Relaxed structures: MgZnO2

Films of MgZnO2 with (11-20) faces were cut to different thicknesses. Each has the bulk's composition, and bare surfaces. Indices refer to the conventional cell of the ordered crystal (R-3m). On the cubic axes of the simpler crystal in which Mg and Zn aren't told apart, (11-20) is of the type {110}. The in-plane lattice was held at the bulk's, and all atoms relaxed.

The (11-20) surface of MgZnO2 (R-3m), 4.5 Å film, relaxed in LDA (VASP):
12
Lattice="5.1119 0.0005 0 -1.7302 4.8511 0 0 0 15.9668" pbc="T T F"
O 0.943 1.141 6.539
O 2.439 3.71 6.539
Zn 2.556 0 6.594
Mg -0.865 2.426 6.563
Mg 0 0 7.983
O 3.504 1.262 7.983
Zn 1.691 2.426 7.983
O -0.122 3.59 7.983
Zn 2.556 0 9.373
O 0.943 1.141 9.428
Mg -0.865 2.426 9.404
O 2.439 3.71 9.428

The (11-20) surface of MgZnO2 (R-3m), 5.9 Å film, relaxed in LDA (VASP):
16
Lattice="5.1119 0.0005 0 -1.7302 4.8511 0 0 0 17.4503" pbc="T T F"
O 0.889 1.16 6.536
O 2.492 3.692 6.536
Mg -0.865 2.426 6.591
Zn 2.556 0 6.66
Zn 1.691 2.426 7.835
Mg 0 0 7.909
O 3.455 1.246 7.957
O -0.073 3.606 7.957
O 0.792 1.18 9.494
Mg -0.865 2.426 9.541
O 2.589 3.671 9.494
Zn 2.556 0 9.615
Zn 1.691 2.426 10.791
Mg 0 0 10.859
O 3.358 1.266 10.914
O 0.024 3.585 10.914

The (11-20) surface of MgZnO2 (R-3m), 7.4 Å film, relaxed in LDA (VASP):
20
Lattice="5.1119 0.0005 0 -1.7302 4.8511 0 0 0 18.9337" pbc="T T F"
O 0.911 1.158 6.539
O 2.47 3.693 6.539
Zn 2.556 0 6.623
Mg -0.865 2.426 6.58
Mg 0 0 7.928
Zn 1.691 2.426 7.904
O 3.475 1.241 7.964
O -0.093 3.61 7.964
Zn 2.556 0 9.467
O 0.851 1.186 9.467
Mg -0.865 2.426 9.467
O 2.53 3.665 9.467
Mg 0 0 11.005
O 3.475 1.241 10.97
Zn 1.691 2.426 11.03
O -0.093 3.61 10.97
Zn 2.556 0 12.311
O 0.911 1.158 12.395
Mg -0.865 2.426 12.354
O 2.47 3.693 12.395

The (11-20) surface of MgZnO2 (R-3m), 8.9 Å film, relaxed in LDA (VASP):
24
Lattice="5.1119 0.0005 0 -1.7302 4.8511 0 0 0 20.4171" pbc="T T F"
O 0.901 1.16 6.534
O 2.481 3.692 6.534
Zn 2.556 0 6.635
Mg -0.865 2.426 6.581
Mg 0 0 7.917
Zn 1.691 2.426 7.869
O 3.466 1.24 7.959
O -0.084 3.611 7.959
Zn 2.556 0 9.525
O 0.825 1.192 9.473
Mg -0.865 2.426 9.486
O 2.557 3.66 9.473
Mg 0 0 10.931
O 3.422 1.234 10.944
Zn 1.691 2.426 10.892
O -0.04 3.617 10.944
Zn 2.556 0 12.548
O 0.781 1.186 12.458
Mg -0.865 2.426 12.5
O 2.601 3.666 12.458
Mg 0 0 13.836
Zn 1.691 2.426 13.782
O 3.346 1.266 13.883
O 0.036 3.585 13.883
